Relaxed structures: In2GaAlAs4

Superlattices of In2GaAlAs4 and In2GaAlSb4 were built with (010) interfaces. Each has n planes of As and then n of Sb, and n was varied. Indices refer to the conventional cell of the ordered crystal (Pm). On the hexagonal axes of the simpler crystal in which Al and Ga aren't told apart, (010) is of the type {11-20}. Each stands free: its atoms and lattice relaxed, so the two kinds of layer share one in-plane lattice. The two pure crystals are given unstrained, in the same structure.

In2GaAlSb4 (Pm), relaxed in PBE (VASP):
{"group": "Pm", "cell": {"a": 7.478, "b": 4.538, "c": 7.838, "beta": 90.0}, "sites": [["Al", "1a", 0.001, 0, 0.8331], ["Ga", "1b", 0.0009, 0.5, 0.3334], ["In", "1a", 0.498, 0, 0.1667], ["In", "1b", 0.4976, 0.5, 0.6667], ["Sb", "1a", 0.114, 0, 0.1671], ["Sb", "1a", 0.6396, 0, 0.8328], ["Sb", "1b", 0.1137, 0.5, 0.6671], ["Sb", "1b", 0.6392, 0.5, 0.333]]}
